Relaxed structures: CoPdSi2

Films of CoPdSi2 with (100) faces were cut to different thicknesses. Each has the bulk's composition, and bare surfaces. The in-plane lattice was held at the bulk's, and all atoms relaxed.

CoPdSi2 (P21), relaxed in PBE (VASP):
{"group": "P2_1", "cell": {"a": 4.64, "b": 4.663, "c": 4.653, "beta": 91.85}, "sites": [["Co", "2a", 0.3475, 0.1555, 0.602], ["Pd", "2a", 0.1476, 0.8558, 0.0974], ["Si", "2a", 0.1697, 0.6474, 0.5805], ["Si", "2a", 0.3621, 0.3412, 0.1145]]}

The (100) surface of CoPdSi2 (P21), 4.6 Å film, relaxed in PBE (VASP):
8
Lattice="4.6633 0 0 0 4.6534 0 0 0 16.2689" pbc="T T F"
Pd 0.701 4.248 6.639
Si 1.624 1.888 6.756
Si 3.054 4.193 7.269
Co 3.948 1.911 7.438
Co 1.616 2.893 8.831
Si 0.722 0.611 9
Si 3.955 2.915 9.513
Pd 3.033 0.556 9.63

The (100) surface of CoPdSi2 (P21), 9.3 Å film, relaxed in PBE (VASP):
16
Lattice="4.6633 0 0 0 4.6534 0 0 0 20.9072" pbc="T T F"
Pd 0.708 4.189 6.594
Si 1.662 1.899 6.715
Si 3.058 4.194 7.265
Co 3.963 1.884 7.545
Si 0.731 0.579 8.789
Co 1.614 2.889 8.922
Si 3.945 2.835 9.647
Pd 2.973 0.542 9.753
Pd 0.641 4.412 11.154
Si 1.614 2.119 11.261
Co 3.945 2.065 11.985
Si 3.063 4.375 12.118
Co 1.631 3.07 13.363
Si 0.726 0.76 13.643
Si 3.994 3.055 14.192
Pd 3.04 0.765 14.313

The (100) surface of CoPdSi2 (P21), 13.9 Å film, relaxed in PBE (VASP):
24
Lattice="4.6633 0 0 0 4.6534 0 0 0 25.5455" pbc="T T F"
Pd 0.703 4.196 6.584
Si 1.658 1.911 6.684
Si 3.052 4.201 7.251
Co 3.96 1.89 7.534
Si 0.748 0.593 8.768
Co 1.628 2.893 8.916
Si 3.95 2.842 9.629
Pd 2.984 0.559 9.772
Pd 0.647 4.379 11.14
Si 1.642 2.133 11.238
Co 3.944 2.049 12.083
Si 3.064 4.334 12.124
Si 0.732 0.77 13.421
Co 1.613 3.055 13.463
Si 3.974 2.971 14.308
Pd 2.979 0.725 14.405
Pd 0.653 4.546 15.774
Si 1.619 2.263 15.916
Co 3.96 2.212 16.629
Si 3.08 4.511 16.778
Co 1.628 3.214 18.012
Si 0.72 0.904 18.295
Si 3.99 3.194 18.861
Pd 3.035 0.908 18.961
